Crystal record: RuCuF6 (P-31c)

This crystal was derived from RuAgF6 (P-31c) by replacing Ag by Cu.

Structure relaxed by r2SCAN in our DFT code. Relaxed separately: PBEsol (our DFT code) and the machine-learned potential SevenNet-0.

Computing times, on virtual CPUs of a shared AMD EPYC server
Method | k-points | One run
r2SCAN (our DFT code) | 5×5×3 | 69 s on 1 CPU
r2SCAN (VASP) | 5×5×3 | not given
PBEsol (our DFT code) | 5×5×3 | 32 s on 1 CPU
r2SCAN+D3(BJ) (our DFT code) | 5×5×3 | 30 s on 1 CPU
SevenNet-0 | n/a | under 1 s on 1 CPU
One run is the wall time to compute the 16-atom cell from scratch, at fixed geometry with those k-points, plus any analysis of its bands, orbitals and charges, which differs between methods.

r2SCAN often misses the gap of magnetic compounds like this one. The spins were started parallel, and another order may lie lower.

The crystal is trigonal (P-31c). Its primitive cell in fractional coordinates:
a, b, c = 4.88, 4.88, 9.249 Å; α, β, γ = 90°, 90°, 120°
F 0.9917 0.3139 0.6214
F 0.0083 0.6861 0.3786
F 0.6861 0.6778 0.6214
F 0.3139 0.3222 0.3786
F 0.3222 0.0083 0.6214
F 0.6778 0.9917 0.3786
F 0.6861 0.0083 0.8786
F 0.3139 0.9917 0.1214
F 0.3222 0.3139 0.8786
F 0.6778 0.6861 0.1214
F 0.9917 0.6778 0.8786
F 0.0083 0.3222 0.1214
Ru 0 0 0
Ru 0 0 0.5
Cu 0.3333 0.6667 0.25
Cu 0.6667 0.3333 0.75

At 0 K, PBEsol finds no imaginary vibration at the zone centre, though SevenNet-0 finds almost no stiffness against one strain.

Property | r2SCAN | PBEsol | SevenNet-0
Formation energy (eV/atom) | −1.919 | −1.648 | −1.606
Spin moment per atom (μB) | 0.38 | 0.38 | n/a
Volume per atom (Å³) | 11.92 | 12.17 | 13.15
Bulk modulus (GPa) | n/a | 38 | n/a

It has no band gap in r2SCAN. The hybrid r2SCANh in our DFT code has no result, as it ends with partly filled bands, in which exact exchange at long range can trap a run. The hybrid HSE06 in our DFT code has no result, as its electronic state failed the program's own checks.